Relaxed structures: ScSbSeTe2

Biaxial strain was applied to ScSbSeTe2 in the (001) plane. Positive strain is tensile. Indices refer to the conventional cell of the ordered crystal (P21/m). The atoms and the rest of the lattice relaxed, so that the only stress is the imposed one.

ScSbSeTe2 (P21/m), relaxed in r2SCAN+D3(BJ) (VASP):
{"group": "P2_1/m", "cell": {"a": 7.384, "b": 4.05, "c": 10.441, "beta": 105.07}, "sites": [["Sb", "2e", 0.3453, 0.25, 0.3061], ["Sc", "2e", 0.1217, 0.25, 0.6545], ["Se", "2e", 0.2189, 0.75, 0.5115], ["Te", "2e", 0.0351, 0.75, 0.8354], ["Te", "2e", 0.483, 0.75, 0.1597]]}

ScSbSeTe2 (P21/m), relaxed in PBE+D3(BJ) (VASP):
{"group": "P2_1/m", "cell": {"a": 7.311, "b": 4.026, "c": 10.132, "beta": 105.34}, "sites": [["Sb", "2e", 0.3441, 0.25, 0.3043], ["Sc", "2e", 0.1232, 0.25, 0.6587], ["Se", "2e", 0.2244, 0.75, 0.5105], ["Te", "2e", 0.0425, 0.75, 0.8454], ["Te", "2e", 0.483, 0.75, 0.1502]]}

ScSbSeTe2 (P21/m), -1.5% biaxial strain in the (001) plane, relaxed in r2SCAN+D3(BJ) (VASP):
{"group": "P2_1/m", "cell": {"a": 7.273, "b": 3.99, "c": 10.573, "beta": 104.64}, "sites": [["Sb", "2e", 0.346, 0.25, 0.3049], ["Sc", "2e", 0.122, 0.25, 0.6536], ["Se", "2e", 0.2222, 0.75, 0.5108], ["Te", "2e", 0.0373, 0.75, 0.8349], ["Te", "2e", 0.4857, 0.75, 0.1586]]}

ScSbSeTe2 (P21/m), -1.5% biaxial strain in the (001) plane, relaxed in PBE+D3(BJ) (VASP):
{"group": "P2_1/m", "cell": {"a": 7.201, "b": 3.965, "c": 10.262, "beta": 104.88}, "sites": [["Sb", "2e", 0.3447, 0.25, 0.3035], ["Sc", "2e", 0.1234, 0.25, 0.6582], ["Se", "2e", 0.2272, 0.75, 0.51], ["Te", "2e", 0.0442, 0.75, 0.8452], ["Te", "2e", 0.4854, 0.75, 0.1494]]}

ScSbSeTe2 (P21/m), -3% biaxial strain in the (001) plane, relaxed in r2SCAN+D3(BJ) (VASP):
{"group": "P2_1/m", "cell": {"a": 7.163, "b": 3.929, "c": 10.702, "beta": 104.19}, "sites": [["Sb", "2e", 0.3466, 0.25, 0.3039], ["Sc", "2e", 0.1222, 0.25, 0.6529], ["Se", "2e", 0.2254, 0.75, 0.5102], ["Te", "2e", 0.0392, 0.75, 0.8347], ["Te", "2e", 0.4885, 0.75, 0.1576]]}

ScSbSeTe2 (P21/m), -3% biaxial strain in the (001) plane, relaxed in PBE+D3(BJ) (VASP):
{"group": "P2_1/m", "cell": {"a": 7.092, "b": 3.905, "c": 10.393, "beta": 104.4}, "sites": [["Sb", "2e", 0.3451, 0.25, 0.3028], ["Sc", "2e", 0.1236, 0.25, 0.6577], ["Se", "2e", 0.23, 0.75, 0.5097], ["Te", "2e", 0.0458, 0.75, 0.8452], ["Te", "2e", 0.4877, 0.75, 0.1487]]}

ScSbSeTe2 (P21/m), -4.5% biaxial strain in the (001) plane, relaxed in r2SCAN+D3(BJ) (VASP):
{"group": "P2_1/m", "cell": {"a": 7.052, "b": 3.868, "c": 10.835, "beta": 103.69}, "sites": [["Sb", "2e", 0.3473, 0.25, 0.3029], ["Sc", "2e", 0.1221, 0.25, 0.652], ["Se", "2e", 0.2285, 0.75, 0.5098], ["Te", "2e", 0.0408, 0.75, 0.8344], ["Te", "2e", 0.4915, 0.75, 0.1567]]}

ScSbSeTe2 (P21/m), -4.5% biaxial strain in the (001) plane, relaxed in PBE+D3(BJ) (VASP):
{"group": "P2_1/m", "cell": {"a": 6.982, "b": 3.844, "c": 10.522, "beta": 103.92}, "sites": [["Sb", "2e", 0.3455, 0.25, 0.3021], ["Sc", "2e", 0.1237, 0.25, 0.6573], ["Se", "2e", 0.2326, 0.75, 0.5094], ["Te", "2e", 0.0473, 0.75, 0.8452], ["Te", "2e", 0.4898, 0.75, 0.1479]]}

ScSbSeTe2 (P21/m), -4.5% biaxial strain in the (001) plane, other dimensions held, relaxed in r2SCAN+D3(BJ) (VASP):
{"group": "P2_1/m", "cell": {"a": 7.052, "b": 3.868, "c": 10.412, "beta": 104.43}, "sites": [["Sb", "2e", 0.345, 0.25, 0.3018], ["Sc", "2e", 0.1245, 0.25, 0.6577], ["Se", "2e", 0.2286, 0.75, 0.51], ["Te", "2e", 0.0441, 0.75, 0.8444], ["Te", "2e", 0.4857, 0.75, 0.1492]]}

ScSbSeTe2 (P21/m), -4.5% biaxial strain in the (001) plane, other dimensions held, relaxed in PBE+D3(BJ) (VASP):
{"group": "P2_1/m", "cell": {"a": 6.982, "b": 3.844, "c": 10.101, "beta": 104.68}, "sites": [["Sb", "2e", 0.3432, 0.25, 0.3019], ["Sc", "2e", 0.1249, 0.25, 0.6626], ["Se", "2e", 0.2328, 0.75, 0.5104], ["Te", "2e", 0.0503, 0.75, 0.855], ["Te", "2e", 0.4846, 0.75, 0.1414]]}
